Relaxed structures: Sr2Pd3Ge

One point defect at a time was put into Sr2Pd3Ge: Ge vacancy; Sr vacancy; Ge-on-Pd antisite. The perfect cell has 24 atoms. Its lattice was held, and the atoms relaxed.

Sr2Pd3Ge (R-3m), relaxed in r2SCAN:
{"group": "R-3m", "cell": {"a": 5.766, "c": 12.726}, "sites": [["Ge", "3a", 0, 0, 0], ["Pd", "9d", 0, 0.5, 0.5], ["Sr", "6c", 0, 0, 0.3729]]}

A neutral Ge vacancy in Sr2Pd3Ge (R-3m), 24-atom cell, relaxed in r2SCAN:
{"group": "R-3m", "cell": {"a": 11.532, "c": 12.726}, "sites": [["Ge", "9e", 0, 0.5, 0], ["Pd", "18g", 0, 0.2525, 0.5], ["Pd", "18h", 0.0814, 0.1628, 0.1758], ["Sr", "6c", 0, 0, 0.3751], ["Sr", "18h", 0.0083, 0.5041, 0.6283]]}

A neutral Ge vacancy in Sr2Pd3Ge (R-3m), 24-atom cell, relaxed in PBEsol:
{"group": "R-3m", "cell": {"a": 11.394, "c": 12.621}, "sites": [["Ge", "9e", 0, 0.5, 0], ["Pd", "18g", 0, 0.2523, 0.5], ["Pd", "18h", 0.0815, 0.1629, 0.1761], ["Sr", "6c", 0, 0, 0.3762], ["Sr", "18h", 0.0085, 0.5043, 0.6274]]}

A neutral Sr vacancy in Sr2Pd3Ge (R-3m), 24-atom cell, relaxed in r2SCAN:
{"group": "R3m", "cell": {"a": 11.532, "c": 12.726}, "sites": [["Ge", "3a", 0, 0, 0.9984], ["Ge", "9b", 0.1719, 0.3439, 0.3365], ["Pd", "9b", 0.0834, 0.1667, 0.1604], ["Pd", "9b", 0.1616, 0.0808, 0.8316], ["Pd", "18c", 0.0032, 0.26, 0.5051], ["Sr", "3a", 0, 0, 0.5739], ["Sr", "9b", 0.0006, 0.5003, 0.3748], ["Sr", "9b", 0.1876, 0.3752, 0.9711]]}

A neutral Sr vacancy in Sr2Pd3Ge (R-3m), 24-atom cell, relaxed in PBEsol:
{"group": "R3m", "cell": {"a": 11.394, "c": 12.621}, "sites": [["Ge", "3a", 0, 0, 0.9989], ["Ge", "9b", 0.1704, 0.3408, 0.3362], ["Pd", "9b", 0.0831, 0.1662, 0.1633], ["Pd", "9b", 0.1623, 0.0812, 0.8319], ["Pd", "18c", 0.0026, 0.2593, 0.5045], ["Sr", "3a", 0, 0, 0.5711], ["Sr", "9b", 0.0019, 0.5009, 0.3757], ["Sr", "9b", 0.1838, 0.3676, 0.9694]]}

A neutral Ge-on-Pd antisite in Sr2Pd3Ge (R-3m), 24-atom cell, relaxed in r2SCAN:
{"group": "C2/m", "cell": {"a": 10.784, "b": 11.532, "c": 7.894, "beta": 95.62}, "sites": [["Ge", "2a", 0, 0, 0], ["Ge", "4h", 0, 0.2487, 0.5], ["Ge", "4i", 0.2399, 0.5, 0.9924], ["Pd", "2b", 0, 0.5, 0], ["Pd", "4f", 0.25, 0.25, 0.5], ["Pd", "8j", 0.1211, 0.1247, 0.7531], ["Pd", "8j", 0.123, 0.3741, 0.7472], ["Sr", "4i", 0.1228, 0.5, 0.3711], ["Sr", "4i", 0.1266, 0, 0.3783], ["Sr", "8j", 0.1286, 0.2498, 0.1274]]}

A neutral Ge-on-Pd antisite in Sr2Pd3Ge (R-3m), 24-atom cell, relaxed in PBEsol:
{"group": "C2/m", "cell": {"a": 10.68, "b": 11.394, "c": 7.808, "beta": 95.42}, "sites": [["Ge", "2a", 0, 0, 0], ["Ge", "4h", 0, 0.2487, 0.5], ["Ge", "4i", 0.241, 0.5, 0.9934], ["Pd", "2b", 0, 0.5, 0], ["Pd", "4f", 0.25, 0.25, 0.5], ["Pd", "8j", 0.1209, 0.1248, 0.7537], ["Pd", "8j", 0.1229, 0.3742, 0.7474], ["Sr", "4i", 0.1238, 0.5, 0.3725], ["Sr", "4i", 0.1273, 0, 0.3789], ["Sr", "8j", 0.1279, 0.2505, 0.1267]]}
